Relaxed structures: Co3PtNi3

A uniaxial stress strained Co3PtNi3 along [0001]. Positive strain is tensile. The atoms and the rest of the lattice relaxed, so that the only stress is the imposed one.

Co3PtNi3 (R3m), -2% uniaxial strain along [0001], spin-polarized, relaxed in PBEsol (VASP):
{"group": "R3m", "cell": {"a": 2.553, "c": 41.597}, "sites": [["Co", "3a", 0, 0, 0.1421], ["Co", "3a", 0, 0, 0.4295], ["Co", "3a", 0, 0, 0.8548], ["Ni", "3a", 0, 0, 0.004], ["Ni", "3a", 0, 0, 0.5672], ["Ni", "3a", 0, 0, 0.7167], ["Pt", "3a", 0, 0, 0.2857]]}

Co3PtNi3 (R3m), -1% uniaxial strain along [0001], spin-polarized, relaxed in PBEsol (VASP):
{"group": "R3m", "cell": {"a": 2.547, "c": 42.022}, "sites": [["Co", "3a", 0, 0, 0.1452], ["Co", "3a", 0, 0, 0.5705], ["Co", "3a", 0, 0, 0.8579], ["Ni", "3a", 0, 0, 0.2832], ["Ni", "3a", 0, 0, 0.4328], ["Ni", "3a", 0, 0, 0.996], ["Pt", "3a", 0, 0, 0.7143]]}

Co3PtNi3 (R3m), +1% uniaxial strain along [0001], spin-polarized, relaxed in PBEsol (VASP):
{"group": "R3m", "cell": {"a": 2.536, "c": 42.871}, "sites": [["Co", "3a", 0, 0, 0.1421], ["Co", "3a", 0, 0, 0.4295], ["Co", "3a", 0, 0, 0.8548], ["Ni", "3a", 0, 0, 0.004], ["Ni", "3a", 0, 0, 0.5671], ["Ni", "3a", 0, 0, 0.7168], ["Pt", "3a", 0, 0, 0.2857]]}

Co3PtNi3 (R3m), +2% uniaxial strain along [0001], spin-polarized, relaxed in PBEsol (VASP):
{"group": "R3m", "cell": {"a": 2.531, "c": 43.295}, "sites": [["Co", "3a", 0, 0, 0.1421], ["Co", "3a", 0, 0, 0.4295], ["Co", "3a", 0, 0, 0.8548], ["Ni", "3a", 0, 0, 0.004], ["Ni", "3a", 0, 0, 0.5671], ["Ni", "3a", 0, 0, 0.7168], ["Pt", "3a", 0, 0, 0.2857]]}

Co3PtNi3 (R3m), +2% uniaxial strain along [0001], other dimensions held, spin-polarized, relaxed in PBEsol (VASP):
{"group": "R3m", "cell": {"a": 2.541, "c": 43.295}, "sites": [["Co", "3a", 0, 0, 0.1452], ["Co", "3a", 0, 0, 0.5705], ["Co", "3a", 0, 0, 0.8579], ["Ni", "3a", 0, 0, 0.2832], ["Ni", "3a", 0, 0, 0.4329], ["Ni", "3a", 0, 0, 0.9961], ["Pt", "3a", 0, 0, 0.7143]]}
